Crystal record: NiPt2Al4 (C2/m)

NiPt2Al4 was modelled from IrPt2Ge4 (C2/m) by replacing Ge by Al, then replacing Ir by Ni.

We optimised the atoms and lattice with plane-wave PBEsol in VASP, keeping the symmetry. For comparison we relaxed it with the machine-learned potential SevenNet-0.

Computing times, on virtual CPUs of a shared Intel Xeon server
Method | k-points | One run
PBEsol (VASP) | 12×7×12 | 2.6 min on 4 CPUs
r2SCAN (VASP) | 12×7×12 | 8.7 min on 4 CPUs
SevenNet-0 | n/a | under 1 s on 1 CPU
One run is the wall time to compute the 7-atom cell from scratch, at fixed geometry with those k-points, plus any analysis of its bands, orbitals and charges, which differs between methods.

The properties listed below are for a state with no moment on Ni. The density of states is a broadened average over interpolated bands, and can be 20% or more from the value at the Fermi level itself.

Monoclinic, C2/m (No. 12), with a = 12.972 Å, b = 2.858 Å, c = 6.292 Å, β = 118.3°
Al 4i (0.0879, 0, 0.734), 4i (0.6247, 0, 0.353)
Ni 2a (0, 0, 0)
Pt 4i (0.2369, 0, 0.194)

At 0 K, SevenNet-0 finds no imaginary vibration in a supercell of 14 atoms.

Property | Method and value
Formation energy (eV/atom) | PBEsol gives −0.627, SevenNet-0 gives −0.716
Volume per atom (Å³) | PBEsol gives 14.67, SevenNet-0 gives 15.33
Bulk modulus (GPa) | SevenNet-0 gives 121
Density of states at E_F (states/eV per atom) | PBEsol gives 0.37

It has no band gap in PBEsol.